Relaxed structures: Ru4FeAl5

One point defect at a time was put into Ru4FeAl5: Ru-on-Al antisite (site 1 of 3); Al-on-Ru antisite (8-fold site). The perfect cell has 40 atoms. Its lattice was held, and the atoms relaxed.

Ru4FeAl5 (P4/mmm), spin-polarized, relaxed in r2SCAN:
{"group": "P4/mmm", "cell": {"a": 3.023, "c": 14.437}, "sites": [["Al", "1d", 0.5, 0.5, 0.5], ["Al", "2h", 0.5, 0.5, 0.0982], ["Al", "2h", 0.5, 0.5, 0.2962], ["Fe", "1a", 0, 0, 0], ["Ru", "2g", 0, 0, 0.1896], ["Ru", "2g", 0, 0, 0.3974]]}

A neutral Ru-on-Al antisite (site 1 of 3) in Ru4FeAl5 (P4/mmm), 40-atom cell, spin-polarized, relaxed in r2SCAN:
{"group": "I4/mmm", "cell": {"a": 6.047, "c": 28.874}, "sites": [["Al", "2a", 0, 0, 0], ["Al", "4c", 0, 0.5, 0], ["Al", "4e", 0, 0, 0.1039], ["Al", "4e", 0, 0, 0.2012], ["Al", "4e", 0, 0, 0.2989], ["Al", "4e", 0, 0, 0.3982], ["Al", "8g", 0, 0.5, 0.1024], ["Al", "8g", 0, 0.5, 0.2011], ["Fe", "8f", 0.25, 0.25, 0.25], ["Ru", "2b", 0, 0, 0.5], ["Ru", "16m", 0.2485, 0.2485, 0.0515], ["Ru", "16m", 0.2499, 0.2499, 0.3447]]}

A neutral Ru-on-Al antisite (site 1 of 3) in Ru4FeAl5 (P4/mmm), 40-atom cell, spin-polarized, relaxed in PBEsol:
{"group": "I4/mmm", "cell": {"a": 5.919, "c": 29.443}, "sites": [["Al", "2a", 0, 0, 0], ["Al", "4c", 0, 0.5, 0], ["Al", "4e", 0, 0, 0.1039], ["Al", "4e", 0, 0, 0.2025], ["Al", "4e", 0, 0, 0.297], ["Al", "4e", 0, 0, 0.3989], ["Al", "8g", 0, 0.5, 0.1022], ["Al", "8g", 0, 0.5, 0.2027], ["Fe", "8f", 0.25, 0.25, 0.25], ["Ru", "2b", 0, 0, 0.5], ["Ru", "16m", 0.2475, 0.2475, 0.0511], ["Ru", "16m", 0.2491, 0.2491, 0.3468]]}

A neutral Al-on-Ru antisite (8-fold site) in Ru4FeAl5 (P4/mmm), 40-atom cell, spin-polarized, relaxed in r2SCAN:
{"group": "I4mm", "cell": {"a": 6.047, "c": 28.874}, "sites": [["Al", "2a", 0, 0, 0.1997], ["Al", "8c", 0.2339, 0.2339, 0.6465], ["Al", "8c", 0.2345, 0.2345, 0.0498], ["Al", "8c", 0.236, 0.236, 0.7521], ["Al", "8c", 0.2364, 0.2364, 0.9502], ["Al", "8c", 0.2391, 0.2391, 0.3515], ["Fe", "2a", 0, 0, 0.0006], ["Fe", "2a", 0, 0, 0.4995], ["Fe", "4b", 0, 0.5, 0.4998], ["Ru", "2a", 0, 0, 0.106], ["Ru", "2a", 0, 0, 0.2942], ["Ru", "2a", 0, 0, 0.408], ["Ru", "2a", 0, 0, 0.5896], ["Ru", "2a", 0, 0, 0.6987], ["Ru", "2a", 0, 0, 0.8049], ["Ru", "2a", 0, 0, 0.8988], ["Ru", "4b", 0, 0.5, 0.0954], ["Ru", "4b", 0, 0.5, 0.1987], ["Ru", "4b", 0, 0.5, 0.3011], ["Ru", "4b", 0, 0.5, 0.4049]]}

A neutral Al-on-Ru antisite (8-fold site) in Ru4FeAl5 (P4/mmm), 40-atom cell, spin-polarized, relaxed in PBEsol:
{"group": "I4mm", "cell": {"a": 5.919, "c": 29.443}, "sites": [["Al", "2a", 0, 0, 0.199], ["Al", "8c", 0.2364, 0.2364, 0.6461], ["Al", "8c", 0.2379, 0.2379, 0.752], ["Al", "8c", 0.2396, 0.2396, 0.0478], ["Al", "8c", 0.2428, 0.2428, 0.3518], ["Al", "8c", 0.2437, 0.2437, 0.9523], ["Fe", "2a", 0, 0, 0.5004], ["Fe", "2a", 0, 0, 0.9997], ["Fe", "4b", 0, 0.5, 0.5], ["Ru", "2a", 0, 0, 0.1035], ["Ru", "2a", 0, 0, 0.2955], ["Ru", "2a", 0, 0, 0.4059], ["Ru", "2a", 0, 0, 0.5913], ["Ru", "2a", 0, 0, 0.699], ["Ru", "2a", 0, 0, 0.8047], ["Ru", "2a", 0, 0, 0.9008], ["Ru", "4b", 0, 0.5, 0.0966], ["Ru", "4b", 0, 0.5, 0.1991], ["Ru", "4b", 0, 0.5, 0.301], ["Ru", "4b", 0, 0.5, 0.4035]]}
